Relaxed structures: Zr4FeCo

In Zr4FeCo, every Fe atom was replaced by Mo or Ru. Each began in the structure of Zr4FeCo, and the atoms and the lattice relaxed within its symmetry.

Zr4FeCo (I422), relaxed in MS2 (VASP):
{"group": "I422", "cell": {"a": 6.227, "c": 5.657}, "sites": [["Co", "2b", 0, 0, 0.5], ["Fe", "2a", 0, 0, 0], ["Zr", "8j", 0.1786, 0.3214, 0.25]]}

Zr4MoCo (I422), unstable to distortion according to a learned potential, relaxed in PBEsol (VASP):
{"group": "I422", "cell": {"a": 6.356, "c": 5.707}, "sites": [["Co", "2b", 0, 0, 0.5], ["Mo", "2a", 0, 0, 0], ["Zr", "8j", 0.1731, 0.3269, 0.25]]}

Zr4MoCo (I422), unstable to distortion according to a learned potential, relaxed in MS2 (VASP):
{"group": "I422", "cell": {"a": 6.371, "c": 5.8}, "sites": [["Co", "2b", 0, 0, 0.5], ["Mo", "2a", 0, 0, 0], ["Zr", "8j", 0.1749, 0.3251, 0.25]]}

Zr4RuCo (I422), relaxed in PBEsol (VASP):
{"group": "I422", "cell": {"a": 6.305, "c": 5.653}, "sites": [["Co", "2b", 0, 0, 0.5], ["Ru", "2a", 0, 0, 0], ["Zr", "8j", 0.1752, 0.3248, 0.25]]}

Zr4RuCo (I422), relaxed in MS2 (VASP):
{"group": "I422", "cell": {"a": 6.33, "c": 5.716}, "sites": [["Co", "2b", 0, 0, 0.5], ["Ru", "2a", 0, 0, 0], ["Zr", "8j", 0.1767, 0.3233, 0.25]]}

Zr4MoCo (I422), held on the lattice of Zr4FeCo, relaxed in r2SCAN (VASP):
{"group": "I422", "cell": {"a": 6.257, "c": 5.671}, "sites": [["Co", "2b", 0, 0, 0.5], ["Mo", "2a", 0, 0, 0], ["Zr", "8j", 0.1722, 0.3278, 0.25]]}

Zr4MoCo (I422), held on the lattice of Zr4FeCo, relaxed in PBEsol (VASP):
{"group": "I422", "cell": {"a": 6.209, "c": 5.565}, "sites": [["Co", "2b", 0, 0, 0.5], ["Mo", "2a", 0, 0, 0], ["Zr", "8j", 0.1698, 0.3302, 0.25]]}

Zr4MoCo (I422), held on the lattice of Zr4FeCo, relaxed in MS2 (VASP):
{"group": "I422", "cell": {"a": 6.227, "c": 5.659}, "sites": [["Co", "2b", 0, 0, 0.5], ["Mo", "2a", 0, 0, 0], ["Zr", "8j", 0.1723, 0.3277, 0.25]]}
